Relaxed structures from a DFT study of Cr on Ge's site in GeTe (R3m)

They can include metastable forms and reference structures, such as a clean host or a free molecule. Learned potentials proposed many of the starting structures, and made any amorphous part.

A periodic cell (CrGe24Te25, charge +4), relaxed in r2SCAN+rVV10 with forces of up to 0.13 eV/Å left:
50
Lattice="0 0 -10.8076 10.4285 6.0209 -3.6025 0 -12.0418 -3.6025" pbc="T T T"
Ge 8.376 -4.862 -14.402
Ge 6.263 -1.241 -14.42
Ge 10.418 -1.199 -14.407
Te 0.035 -9.864 -13.273
Te 8.577 4.947 -13.156
Te 2.103 -6.075 -12.965
Te 6.303 1.214 -12.972
Te 6.316 -6.031 -12.921
Te 4.222 -2.466 -12.942
Te 8.38 -2.439 -12.911
Ge 2.016 -3.65 -10.883
Ge 6.147 -3.59 -10.918
Ge 4.179 0.054 -10.887
Ge 4.146 -7.228 -10.804
Ge 10.419 -3.585 -10.808
Ge 8.273 0.017 -10.84
Ge 6.226 3.588 -10.85
Ge 10.415 3.66 -10.803
Te 1.897 -1.063 -9.681
Te 4.163 -4.793 -9.363
Te 6.221 -1.169 -9.364
Te 4.203 2.422 -9.383
Te 2.094 -8.46 -9.304
Te 0.021 -4.83 -9.336
Te 10.409 -1.139 -9.34
Te 8.37 2.462 -9.319
Te 8.456 -4.858 -9.213
Cr 10.405 -6.021 -7.529
Ge 6.28 -6.009 -7.277
Ge 8.277 -2.46 -7.282
Ge 10.4 1.111 -7.297
Ge 2.061 -6.005 -7.218
Ge 4.177 -2.424 -7.204
Ge 2.036 1.167 -7.195
Ge 6.248 1.176 -7.204
Ge 8.312 4.795 -7.214
Te 4.209 -7.199 -5.768
Te 8.361 -0.022 -5.759
Te 2.086 -3.572 -5.709
Te 6.259 -3.597 -5.73
Te 0.018 0.003 -5.656
Te 4.155 0.017 -5.699
Te 6.276 3.619 -5.709
Ge 2.146 -8.45 -3.685
Ge 4.189 2.411 -3.688
Ge 8.364 2.413 -3.677
Ge 4.154 -4.894 -3.639
Ge 2.103 -1.228 -3.611
Te 2.041 1.176 -2.093
Te 0.026 -2.297 -2.015

A periodic cell (CrGe24Te25, charge +4, net moment 2 μB), relaxed in r2SCAN+rVV10 with forces of up to 0.10 eV/Å left:
50
Lattice="0 0 -10.8076 10.4285 6.0209 -3.6025 0 -12.0418 -3.6025" pbc="T T T"
Ge 8.37 -4.832 -14.414
Ge 10.41 -1.146 -14.424
Te 0.028 -9.742 -13.137
Te 8.486 4.899 -13.084
Te 8.387 -2.373 -12.953
Te 6.318 1.247 -12.992
Te 2.123 -6.073 -12.947
Te 6.326 -6.03 -12.932
Te 4.226 -2.436 -12.942
Ge 2.048 -3.625 -10.876
Ge 6.121 -3.6 -10.862
Ge 4.137 -0.016 -10.86
Ge 4.143 -7.237 -10.828
Ge 10.351 -3.631 -10.813
Ge 8.259 -0.004 -10.819
Ge 6.215 3.582 -10.822
Te 2.005 -1.135 -9.533
Te 2.11 -8.431 -9.351
Te 0.047 -4.79 -9.357
Te 4.179 -4.795 -9.35
Te 4.192 2.411 -9.375
Te 8.39 -4.83 -9.263
Te 6.229 -1.157 -9.342
Te 8.369 2.468 -9.331
Ge 6.265 -6.016 -7.279
Ge 8.319 -2.439 -7.274
Ge 10.381 1.081 -7.255
Ge 2.052 -6.035 -7.225
Ge 4.218 -2.458 -7.225
Ge 0.002 -2.383 -7.213
Ge 2.064 1.185 -7.225
Ge 6.244 1.18 -7.229
Ge 8.289 4.784 -7.222
Te 4.236 -7.197 -5.788
Te 2.138 -3.598 -5.755
Te 6.308 -3.588 -5.757
Te 0.005 -7.17 -5.739
Te 0.047 0.022 -5.699
Te 4.19 0.015 -5.749
Te 8.37 -0.007 -5.746
Te 6.272 3.618 -5.702
Ge 2.072 -8.46 -3.652
Ge 4.192 2.416 -3.701
Ge 8.354 2.412 -3.678
Ge 4.137 -4.892 -3.615
Ge 2.035 -1.259 -3.615
Ge 6.235 -1.228 -3.616
Te 0.015 -2.361 -2.068
Te 2.028 1.168 -2.133
Cr 0.004 0.003 -0.335

A periodic cell (CrGe24Te25, charge +2), relaxed in r2SCAN+rVV10 with forces of up to 0.14 eV/Å left:
50
Lattice="0 0 -10.8076 10.4285 6.0209 -3.6025 0 -12.0418 -3.6025" pbc="T T T"
Ge 8.337 -4.861 -14.423
Ge 10.389 -1.198 -14.395
Te 0.044 -9.867 -13.222
Te 8.559 4.94 -13.117
Te 2.097 -6.061 -12.95
Te 6.296 1.23 -12.966
Te 6.297 -6.031 -12.912
Te 4.214 -2.43 -12.943
Te 8.358 -2.419 -12.892
Ge 2.016 -3.64 -10.857
Ge 6.14 -3.598 -10.906
Ge 4.16 0.008 -10.883
Ge 6.256 3.606 -10.856
Ge 4.126 -7.259 -10.808
Ge 10.388 -3.63 -10.828
Ge 8.296 0.007 -10.842
Ge 10.394 3.628 -10.821
Te 1.921 -1.062 -9.62
Te 4.213 2.427 -9.382
Te 2.086 -8.455 -9.292
Te 0.005 -4.825 -9.324
Te 4.158 -4.789 -9.346
Te 6.233 -1.181 -9.349
Te 8.355 2.442 -9.307
Te 8.441 -4.857 -9.227
Ge 6.272 -6.045 -7.258
Ge 8.284 -2.466 -7.254
Ge 10.389 1.09 -7.301
Ge 2.075 -6.026 -7.227
Ge 4.162 -2.45 -7.192
Ge 2.039 1.166 -7.192
Ge 6.209 1.171 -7.205
Ge 8.304 4.794 -7.218
Te 4.213 -7.216 -5.761
Te 2.014 -10.877 -5.689
Te 0.006 -7.186 -5.73
Te 2.09 -3.602 -5.688
Te 6.256 -3.612 -5.719
Te 0.005 -0.001 -5.676
Te 4.153 0.002 -5.682
Te 8.364 -0.027 -5.743
Te 6.25 3.604 -5.681
Cr 10.421 6.009 -3.967
Ge 2.093 -8.454 -3.674
Ge 4.209 2.423 -3.688
Ge 8.335 2.426 -3.654
Ge 4.157 -4.872 -3.642
Ge 2.049 -1.231 -3.621
Ge 6.256 -1.219 -3.621
Te 0.011 -2.305 -2.022

A periodic cell (CrGe24Te25, charge +2, net moment 2 μB), relaxed in r2SCAN+rVV10:
50
Lattice="0 0 -10.8076 10.4285 6.0209 -3.6025 0 -12.0418 -3.6025" pbc="T T T"
Ge 8.333 -4.838 -14.428
Ge 10.396 -1.165 -14.416
Te 0.036 -9.756 -13.124
Te 8.488 4.897 -13.063
Te 6.313 1.246 -12.97
Te 2.105 -6.061 -12.945
Te 6.288 -6.021 -12.914
Te 4.221 -2.418 -12.943
Te 8.363 -2.39 -12.919
Ge 2.053 -3.623 -10.871
Ge 6.139 -3.589 -10.885
Ge 4.145 -0.008 -10.874
Ge 4.137 -7.255 -10.846
Ge 10.387 -3.62 -10.84
Ge 8.283 -0.012 -10.831
Ge 6.228 3.592 -10.82
Ge 10.41 3.618 -10.825
Te 2.003 -1.117 -9.524
Te 4.2 2.419 -9.351
Te 2.096 -8.43 -9.328
Te 0.039 -4.803 -9.346
Te 4.182 -4.796 -9.348
Te 8.413 -4.83 -9.278
Te 6.232 -1.175 -9.344
Te 8.362 2.434 -9.31
Ge 6.263 -6.014 -7.277
Ge 8.321 -2.44 -7.269
Ge 10.393 1.09 -7.276
Ge 2.076 -6.028 -7.236
Ge 4.195 -2.46 -7.214
Ge 2.067 1.187 -7.235
Ge 6.222 1.18 -7.245
Ge 8.312 4.8 -7.247
Te 4.238 -7.203 -5.769
Te 0.026 -7.184 -5.732
Te 2.117 -3.611 -5.718
Te 6.292 -3.59 -5.741
Te 0.026 0.015 -5.715
Te 4.183 0 -5.725
Te 8.37 -0.006 -5.743
Te 6.27 3.616 -5.724
Ge 2.073 -8.455 -3.665
Ge 4.213 2.427 -3.704
Ge 8.352 2.403 -3.676
Ge 4.133 -4.872 -3.635
Ge 2.055 -1.238 -3.64
Ge 6.249 -1.214 -3.628
Te 0.023 -2.345 -2.078
Te 2.049 1.18 -2.134
Cr 0.002 -0.001 -0.337

A periodic cell (CrGe24Te25, net moment 4 μB), relaxed in r2SCAN+rVV10:
50
Lattice="0 0 -10.8076 10.4285 6.0209 -3.6025 0 -12.0418 -3.6025" pbc="T T T"
Ge 8.313 -4.855 -14.486
Ge 10.38 -1.222 -14.476
Te 0.036 -9.641 -13.014
Te 2.111 -6.016 -12.956
Te 8.357 -2.417 -12.953
Te 6.295 1.228 -12.961
Te 8.465 4.884 -13.036
Te 6.267 -6.014 -12.945
Te 4.201 -2.398 -12.943
Ge 4.138 -7.274 -10.853
Ge 6.213 -3.614 -10.856
Ge 4.168 -0.041 -10.856
Ge 8.325 -0.017 -10.871
Ge 10.385 3.599 -10.885
Ge 2.078 -3.619 -10.841
Ge 10.4 -3.63 -10.848
Ge 6.237 3.597 -10.831
Te 2.099 -1.169 -9.422
Te 6.278 -1.191 -9.351
Te 2.097 -8.434 -9.322
Te 0.03 -4.812 -9.345
Te 4.194 -4.802 -9.33
Te 8.381 -4.827 -9.311
Te 4.2 2.419 -9.328
Te 8.356 2.409 -9.342
Ge 2.074 -6.034 -7.252
Ge 4.143 -2.447 -7.271
Ge 6.205 1.192 -7.252
Ge 10.411 1.168 -7.252
Ge 8.334 4.809 -7.27
Ge 6.252 -6.019 -7.25
Ge 8.337 -2.421 -7.238
Ge 2.057 1.184 -7.244
Te 4.21 -7.209 -5.757
Te 0.028 -7.21 -5.733
Te 2.093 -3.6 -5.75
Te 6.279 -3.594 -5.738
Te 0.003 -0.003 -5.74
Te 4.178 0.007 -5.721
Te 8.369 0.007 -5.731
Te 6.255 3.608 -5.718
Ge 4.152 -4.832 -3.67
Ge 4.227 2.437 -3.717
Ge 2.051 -8.423 -3.648
Ge 2.055 -1.224 -3.648
Ge 6.244 -1.211 -3.648
Ge 8.346 2.397 -3.65
Te 0.011 -2.373 -2.111
Te 2.019 1.161 -2.089
Cr 0.034 0.02 -0.247

A periodic cell (CrGe24Te25, charge -2), relaxed in r2SCAN+rVV10 with forces of up to 0.28 eV/Å left:
50
Lattice="0 0 -10.8076 10.4285 6.0209 -3.6025 0 -12.0418 -3.6025" pbc="T T T"
Ge 8.341 -4.877 -14.481
Ge 10.402 -1.176 -14.454
Te 0.035 -9.803 -13.116
Te 8.52 4.917 -13.116
Te 2.088 -6.01 -12.976
Te 6.266 -6.027 -12.953
Te 8.353 -2.439 -12.959
Te 4.216 -2.421 -12.936
Te 6.247 1.187 -12.946
Ge 4.14 -7.254 -10.873
Ge 10.427 -3.594 -10.882
Ge 4.166 -0.045 -10.868
Ge 8.328 0.003 -10.882
Ge 6.26 3.609 -10.861
Ge 10.382 3.634 -10.879
Ge 6.326 -3.686 -10.764
Ge 2.117 -3.577 -10.812
Te 1.955 -1.094 -9.517
Te 0.004 -4.81 -9.369
Te 6.27 -1.212 -9.374
Te 4.205 2.426 -9.363
Te 8.343 2.413 -9.35
Te 2.086 -8.445 -9.328
Te 4.209 -4.813 -9.329
Te 8.554 -4.929 -9.237
Cr 10.408 -6.028 -7.361
Ge 4.187 -2.449 -7.257
Ge 2.077 1.195 -7.277
Ge 6.224 1.188 -7.274
Ge 8.325 4.807 -7.276
Ge 6.264 -6.101 -7.237
Ge 2.054 -6.016 -7.239
Ge 8.396 -2.403 -7.204
Ge 10.4 1.3 -7.162
Te 2.072 -3.596 -5.758
Te 6.269 -3.618 -5.763
Te 6.246 3.604 -5.758
Te 0.012 -7.195 -5.733
Te 4.155 -7.231 -5.739
Te 0.016 0.003 -5.746
Te 4.165 0.001 -5.731
Te 8.368 0.031 -5.723
Ge 2.047 -8.411 -3.665
Ge 4.17 -4.835 -3.68
Ge 2.11 -1.219 -3.68
Ge 6.253 -1.241 -3.635
Ge 4.104 2.367 -3.62
Ge 8.277 2.45 -3.637
Te 1.948 1.121 -2.087
Te 0.015 -2.186 -2.044

A periodic cell (CrGe24Te25, charge -2, net moment 4 μB), relaxed in r2SCAN+rVV10:
50
Lattice="0 0 -10.8076 10.4285 6.0209 -3.6025 0 -12.0418 -3.6025" pbc="T T T"
Ge 10.426 -1.198 -14.554
Ge 8.313 -4.837 -14.507
Te 0.017 -9.626 -12.971
Te 8.403 4.851 -13.018
Te 2.077 -6.017 -12.909
Te 6.251 -6.015 -12.936
Te 4.171 -2.422 -12.907
Te 8.335 -2.432 -12.926
Te 6.258 1.196 -12.95
Ge 4.16 -7.241 -10.873
Ge 2.115 -3.61 -10.873
Ge 6.283 -3.601 -10.903
Ge 10.411 -3.601 -10.868
Ge 8.376 -0.01 -10.909
Ge 6.25 3.606 -10.858
Ge 10.393 3.594 -10.898
Ge 4.176 -0.057 -10.838
Te 2.109 -1.196 -9.378
Te 10.425 6.019 -9.355
Te 2.081 -8.429 -9.329
Te 0.003 -4.832 -9.309
Te 4.17 -4.825 -9.301
Te 8.386 -4.821 -9.295
Te 6.267 -1.219 -9.311
Te 10.419 -1.205 -9.297
Te 4.181 2.408 -9.337
Te 8.347 2.402 -9.335
Ge 2.088 -5.994 -7.306
Ge 4.175 -2.428 -7.34
Ge 8.373 -2.394 -7.284
Ge 2.066 1.192 -7.254
Ge 6.237 1.193 -7.264
Ge 8.353 4.823 -7.259
Ge 6.23 -6.032 -7.225
Te 4.166 -7.224 -5.737
Te 2.069 -3.609 -5.728
Te 6.246 -3.61 -5.703
Te 4.173 -0.01 -5.73
Te 8.338 -0.002 -5.706
Te 6.264 3.615 -5.724
Ge 0.019 -4.814 -3.684
Ge 4.189 -4.792 -3.717
Ge 2.082 -1.227 -3.661
Ge 6.278 -1.233 -3.697
Ge 4.182 2.415 -3.704
Ge 2.044 -8.407 -3.633
Ge 8.32 2.383 -3.62
Te 0.02 -2.369 -2.097
Te 2.028 1.17 -2.106
Cr 0.056 0.028 -0.182

A periodic cell (CrGe24Te25, charge -1, net moment 5 μB), relaxed in r2SCAN+rVV10:
50
Lattice="0 0 -10.8076 10.4285 6.0209 -3.6025 0 -12.0418 -3.6025" pbc="T T T"
Ge 8.307 -4.863 -14.501
Ge 10.398 -1.231 -14.504
Te 0.037 -9.623 -12.979
Te 2.108 -6.003 -12.952
Te 4.193 -2.401 -12.951
Te 8.359 -2.421 -12.972
Te 8.4 4.846 -13.018
Te 6.269 -6.015 -12.943
Te 6.262 1.212 -12.949
Ge 4.154 -7.264 -10.863
Ge 6.256 -3.631 -10.851
Ge 10.409 -3.622 -10.868
Ge 8.337 -0.011 -10.866
Ge 6.253 3.606 -10.862
Ge 10.375 3.602 -10.899
Ge 2.083 -3.612 -10.831
Ge 4.166 -0.044 -10.842
Te 2.121 -1.184 -9.38
Te 2.099 -8.43 -9.343
Te 0.025 -4.811 -9.345
Te 4.201 -4.814 -9.338
Te 8.405 -4.82 -9.302
Te 6.287 -1.198 -9.345
Te 4.191 2.414 -9.345
Te 8.357 2.413 -9.34
Ge 2.065 -6.026 -7.262
Ge 4.137 -2.429 -7.301
Ge 2.061 1.185 -7.261
Ge 6.22 1.2 -7.26
Ge 8.347 4.817 -7.255
Ge 6.229 -6.055 -7.222
Ge 8.345 -2.421 -7.227
Ge 10.413 1.21 -7.249
Te 2.086 -3.596 -5.766
Te 0.004 0.001 -5.759
Te 0.022 -7.212 -5.739
Te 4.182 -7.229 -5.744
Te 6.277 -3.601 -5.74
Te 4.181 0.004 -5.739
Te 8.363 0.02 -5.736
Te 6.271 3.618 -5.729
Ge 4.16 -4.826 -3.667
Ge 2.066 -1.215 -3.666
Ge 6.243 -1.226 -3.66
Ge 4.174 2.405 -3.692
Ge 2.048 -8.422 -3.633
Ge 8.305 2.395 -3.622
Te 0.028 -2.355 -2.1
Te 2.036 1.175 -2.115
Cr 0.054 0.024 -0.174

A periodic cell (CrGe24Te25, charge +1, net moment 3 μB), relaxed in r2SCAN+rVV10:
50
Lattice="0 0 -10.8076 10.4285 6.0209 -3.6025 0 -12.0418 -3.6025" pbc="T T T"
Ge 8.318 -4.856 -14.432
Ge 10.377 -1.178 -14.416
Te 0.035 -9.759 -13.12
Te 8.464 4.882 -13.05
Te 2.093 -6.062 -12.953
Te 6.295 1.225 -12.956
Te 6.265 -6.029 -12.921
Te 4.208 -2.418 -12.924
Te 8.356 -2.412 -12.911
Ge 2.049 -3.626 -10.857
Ge 6.14 -3.578 -10.88
Ge 4.154 -0.003 -10.874
Ge 8.292 -0.013 -10.85
Ge 4.134 -7.266 -10.832
Ge 10.392 -3.634 -10.837
Ge 6.23 3.593 -10.818
Ge 10.386 3.61 -10.83
Te 2.001 -1.12 -9.516
Te 6.23 -1.186 -9.351
Te 2.094 -8.439 -9.305
Te 0.016 -4.821 -9.334
Te 4.172 -4.785 -9.329
Te 8.406 -4.848 -9.278
Te 4.196 2.416 -9.321
Te 8.344 2.417 -9.318
Ge 6.247 -6.025 -7.258
Ge 8.316 -2.444 -7.255
Ge 10.404 1.078 -7.275
Ge 8.315 4.798 -7.255
Ge 2.072 -6.023 -7.224
Ge 4.173 -2.471 -7.214
Ge 2.067 1.186 -7.215
Ge 6.211 1.181 -7.233
Te 4.209 -7.211 -5.754
Te 0.014 -7.196 -5.714
Te 2.094 -3.607 -5.711
Te 6.263 -3.603 -5.73
Te 0.005 0.001 -5.705
Te 4.175 0.005 -5.7
Te 8.373 -0.022 -5.729
Te 6.253 3.604 -5.712
Cr 10.425 6.014 -3.933
Ge 2.081 -8.451 -3.669
Ge 4.138 -4.865 -3.65
Ge 4.223 2.431 -3.713
Ge 8.339 2.393 -3.656
Ge 2.05 -1.228 -3.634
Ge 6.255 -1.222 -3.618
Te 0.006 -2.344 -2.076
Te 2.035 1.172 -2.123

A periodic cell (CrGe49Te50, net moment 4 μB), relaxed in r2SCAN+rVV10:
100
Lattice="10.4285 -6.0209 -7.205 0 12.0418 -7.205 10.4285 6.0209 7.205" pbc="T T T"
Ge 10.433 3.583 -10.877
Ge 8.35 7.156 -10.871
Ge 12.52 7.152 -10.868
Te 10.431 -1.149 -9.375
Te 8.345 2.475 -9.381
Te 12.515 2.474 -9.38
Te 6.259 6.07 -9.376
Te 10.427 6.069 -9.377
Te 14.604 6.069 -9.371
Te 4.172 9.686 -9.38
Te 8.35 9.665 -9.387
Te 12.516 9.664 -9.385
Te 16.687 9.682 -9.378
Ge 8.367 -2.428 -7.219
Ge 10.434 1.157 -7.248
Ge 8.351 4.769 -7.245
Ge 12.517 4.769 -7.243
Ge 6.262 8.379 -7.247
Ge 10.435 8.366 -7.241
Ge 14.61 8.383 -7.245
Ge 4.173 11.976 -7.236
Ge 8.353 11.966 -7.242
Ge 12.523 11.968 -7.245
Ge 16.704 11.978 -7.239
Te 1.986 10.939 -5.864
Te 18.891 10.945 -5.868
Te 10.431 -3.54 -5.792
Te 8.347 0.064 -5.764
Te 12.52 0.067 -5.765
Te 6.237 3.661 -5.757
Te 10.429 3.668 -5.77
Te 14.63 3.664 -5.755
Te 4.158 7.29 -5.785
Te 8.339 7.267 -5.769
Te 12.524 7.27 -5.77
Te 16.707 7.294 -5.788
Te 6.247 10.883 -5.763
Te 10.436 10.865 -5.764
Te 14.616 10.885 -5.764
Ge 10.438 -1.285 -3.679
Ge 16.693 9.6 -3.653
Ge 10.431 13.182 -3.654
Ge 6.271 -1.273 -3.643
Ge 14.602 -1.274 -3.644
Ge 4.225 2.375 -3.643
Ge 8.361 2.366 -3.619
Ge 12.511 2.363 -3.618
Ge 16.648 2.377 -3.637
Ge 2.086 5.978 -3.638
Ge 6.267 5.983 -3.623
Ge 10.436 5.985 -3.637
Ge 14.61 5.987 -3.627
Ge 18.787 5.981 -3.641
Ge 4.177 9.597 -3.65
Ge 8.348 9.598 -3.632
Ge 12.524 9.598 -3.63
Ge 6.261 13.191 -3.644
Ge 14.612 13.194 -3.648
Te 6.265 1.263 -2.156
Te 10.429 1.259 -2.157
Te 14.6 1.263 -2.158
Te 4.173 4.871 -2.165
Te 8.346 4.883 -2.164
Te 12.523 4.883 -2.166
Te 16.692 4.874 -2.163
Te 6.246 8.49 -2.155
Te 10.431 8.49 -2.165
Te 14.621 8.491 -2.157
Te 8.342 12.095 -2.171
Te 12.518 12.097 -2.174
Te 10.433 15.708 -2.19
Te 2.005 1.198 -2.127
Te 18.86 1.197 -2.12
Ge 10.435 3.536 -0.055
Ge 2.077 3.593 -0.011
Ge 6.254 3.56 -0.037
Ge 14.62 3.556 -0.039
Ge 4.186 7.188 -0.034
Ge 8.35 7.178 -0.03
Ge 12.518 7.177 -0.03
Ge 16.686 7.187 -0.033
Ge 6.284 10.79 -0.035
Ge 10.434 10.791 -0.043
Ge 14.592 10.789 -0.038
Ge 8.364 14.427 -0.036
Ge 12.512 14.424 -0.036
Te 12.522 2.449 1.424
Te 4.174 2.466 1.441
Te 8.341 2.451 1.424
Te 16.695 2.465 1.436
Te 6.264 6.084 1.446
Te 10.428 6.075 1.436
Te 14.598 6.078 1.447
Te 8.363 9.683 1.447
Te 12.5 9.685 1.445
Te 10.432 13.304 1.435
Ge 8.352 4.74 3.534
Ge 12.52 4.742 3.529
Ge 10.437 8.359 3.549
Cr 10.444 6.064 6.906

A periodic cell (CrGe49Te50, charge -1, net moment 5 μB), relaxed in r2SCAN+rVV10:
100
Lattice="10.4285 -6.0209 -7.205 0 12.0418 -7.205 10.4285 6.0209 7.205" pbc="T T T"
Ge 10.422 3.585 -10.873
Ge 8.337 7.133 -10.872
Ge 12.517 7.137 -10.867
Te 10.423 -1.154 -9.371
Te 8.336 2.471 -9.389
Te 12.505 2.474 -9.386
Te 6.248 6.064 -9.37
Te 10.423 6.071 -9.373
Te 14.595 6.061 -9.366
Te 4.159 9.686 -9.367
Te 8.337 9.662 -9.382
Te 12.501 9.665 -9.38
Te 16.684 9.684 -9.368
Ge 8.338 4.764 -7.253
Ge 10.424 1.149 -7.247
Ge 12.515 4.763 -7.245
Ge 2.1 8.407 -7.198
Ge 6.266 8.371 -7.235
Ge 10.426 8.382 -7.221
Ge 14.589 8.377 -7.233
Ge 18.764 8.422 -7.198
Ge 4.171 11.955 -7.202
Ge 8.349 11.977 -7.243
Ge 12.51 11.977 -7.237
Ge 16.698 11.957 -7.207
Te 10.427 -3.573 -5.785
Te 8.339 0.058 -5.767
Te 12.506 0.055 -5.768
Te 6.24 3.659 -5.763
Te 10.42 3.666 -5.774
Te 14.601 3.66 -5.758
Te 4.173 7.274 -5.765
Te 8.337 7.268 -5.758
Te 12.505 7.271 -5.755
Te 16.678 7.284 -5.766
Te 2.078 10.892 -5.779
Te 6.265 10.874 -5.751
Te 14.591 10.88 -5.751
Te 18.815 10.919 -5.808
Te 10.423 10.889 -5.742
Ge 10.425 -1.284 -3.671
Ge 4.194 2.36 -3.652
Ge 4.156 9.598 -3.676
Ge 16.702 9.605 -3.681
Ge 6.26 -1.272 -3.632
Ge 14.59 -1.272 -3.628
Ge 16.684 2.349 -3.634
Ge 8.34 2.351 -3.617
Ge 12.518 2.352 -3.616
Ge 2.079 5.973 -3.633
Ge 6.253 5.981 -3.609
Ge 10.425 5.977 -3.618
Ge 14.605 5.979 -3.612
Ge 18.774 5.972 -3.634
Ge 8.339 9.591 -3.608
Ge 12.52 9.59 -3.613
Ge 6.255 13.186 -3.631
Ge 10.422 13.211 -3.623
Ge 14.592 13.19 -3.632
Te 6.249 1.256 -2.155
Te 10.423 1.258 -2.156
Te 4.161 4.867 -2.157
Te 12.511 4.871 -2.154
Te 16.684 4.865 -2.153
Te 12.504 12.101 -2.152
Te 2.03 1.225 -2.145
Te 18.827 1.219 -2.122
Te 14.597 1.255 -2.15
Te 8.335 4.87 -2.149
Te 6.246 8.48 -2.145
Te 10.426 8.48 -2.139
Te 14.612 8.482 -2.15
Te 8.336 12.101 -2.148
Te 10.428 15.762 -2.135
Ge 10.425 3.536 -0.045
Ge 2.067 3.573 -0.007
Ge 6.245 3.552 -0.031
Ge 14.607 3.551 -0.031
Ge 18.792 3.57 -0.008
Ge 4.174 7.183 -0.038
Ge 8.336 7.174 -0.033
Ge 12.511 7.175 -0.032
Ge 16.681 7.18 -0.04
Ge 6.256 10.772 -0.032
Ge 10.425 10.791 -0.027
Ge 14.594 10.772 -0.035
Te 4.163 2.462 1.449
Te 8.33 2.456 1.438
Te 12.511 2.453 1.439
Te 16.683 2.459 1.447
Te 10.42 6.074 1.433
Te 14.598 6.082 1.446
Te 6.247 6.079 1.45
Te 8.342 9.683 1.451
Te 12.5 9.682 1.451
Te 10.422 13.305 1.453
Ge 10.425 8.352 3.544
Ge 8.351 4.766 3.563
Ge 12.508 4.767 3.552
Cr 10.513 6.067 6.995

A periodic cell (CrGe49Te50, charge +1, net moment 3 μB), relaxed in r2SCAN+rVV10:
100
Lattice="10.4285 -6.0209 -7.205 0 12.0418 -7.205 10.4285 6.0209 7.205" pbc="T T T"
Ge 10.435 3.595 -10.893
Ge 8.351 7.17 -10.882
Ge 12.522 7.173 -10.881
Te 10.434 -1.144 -9.415
Te 8.35 2.472 -9.406
Te 12.513 2.474 -9.408
Te 6.263 6.074 -9.398
Te 10.433 6.085 -9.388
Te 14.6 6.076 -9.398
Te 4.186 9.694 -9.398
Te 8.336 9.674 -9.377
Te 12.534 9.676 -9.377
Te 16.679 9.691 -9.399
Ge 10.435 1.133 -7.289
Ge 8.36 4.759 -7.271
Ge 12.507 4.761 -7.268
Ge 6.263 8.389 -7.271
Ge 10.44 8.369 -7.257
Ge 14.614 8.387 -7.272
Ge 8.338 11.996 -7.235
Ge 12.537 11.992 -7.236
Te 10.431 -3.688 -5.986
Te 1.97 10.94 -5.902
Te 18.902 10.948 -5.91
Te 8.358 0.02 -5.804
Te 12.511 0.025 -5.807
Te 10.428 3.649 -5.799
Te 6.241 3.652 -5.785
Te 14.627 3.653 -5.783
Te 4.159 7.296 -5.802
Te 8.348 7.271 -5.796
Te 12.522 7.272 -5.794
Te 16.706 7.288 -5.805
Te 6.23 10.893 -5.78
Te 10.433 10.906 -5.751
Te 14.633 10.893 -5.782
Ge 6.278 -1.265 -3.667
Ge 14.598 -1.266 -3.668
Ge 4.254 2.383 -3.676
Ge 8.352 2.359 -3.651
Ge 12.521 2.363 -3.654
Ge 16.614 2.389 -3.679
Ge 2.096 5.983 -3.678
Ge 6.272 5.984 -3.659
Ge 10.438 5.963 -3.675
Ge 14.606 5.986 -3.661
Ge 18.782 5.984 -3.678
Ge 4.188 9.594 -3.662
Ge 8.354 9.572 -3.665
Ge 12.524 9.575 -3.661
Ge 16.693 9.597 -3.668
Ge 10.438 13.118 -3.684
Ge 6.259 13.2 -3.668
Ge 14.617 13.204 -3.672
Ge 10.44 -1.235 -3.606
Te 2.016 1.214 -2.163
Te 10.434 1.236 -2.193
Te 18.856 1.203 -2.151
Te 6.27 1.258 -2.179
Te 14.593 1.261 -2.183
Te 4.182 4.868 -2.203
Te 8.351 4.86 -2.198
Te 12.519 4.863 -2.201
Te 16.684 4.87 -2.203
Te 6.253 8.483 -2.182
Te 10.434 8.471 -2.195
Te 14.62 8.482 -2.177
Te 8.348 12.086 -2.202
Te 12.521 12.09 -2.202
Te 10.426 15.794 -2.129
Ge 4.172 -0.046 -0.067
Ge 16.7 -0.047 -0.069
Ge 2.108 3.58 -0.089
Ge 6.256 3.561 -0.064
Ge 14.624 3.561 -0.067
Ge 18.768 3.579 -0.092
Ge 4.181 7.175 -0.056
Ge 8.35 7.172 -0.055
Ge 12.523 7.171 -0.051
Ge 16.7 7.176 -0.051
Ge 6.277 10.791 -0.054
Ge 10.439 10.79 -0.065
Ge 14.598 10.793 -0.053
Ge 8.362 14.407 -0.07
Ge 12.508 14.41 -0.072
Ge 10.44 3.567 -0.041
Te 4.169 2.467 1.415
Te 8.337 2.469 1.415
Te 12.533 2.466 1.411
Te 16.699 2.466 1.411
Te 6.266 6.073 1.421
Te 10.429 6.067 1.412
Te 14.603 6.075 1.421
Te 8.357 9.674 1.418
Te 12.51 9.674 1.419
Te 10.432 13.301 1.416
Ge 8.339 4.766 3.534
Ge 12.531 4.767 3.535
Ge 10.436 8.38 3.513
Cr 10.444 6.024 6.854
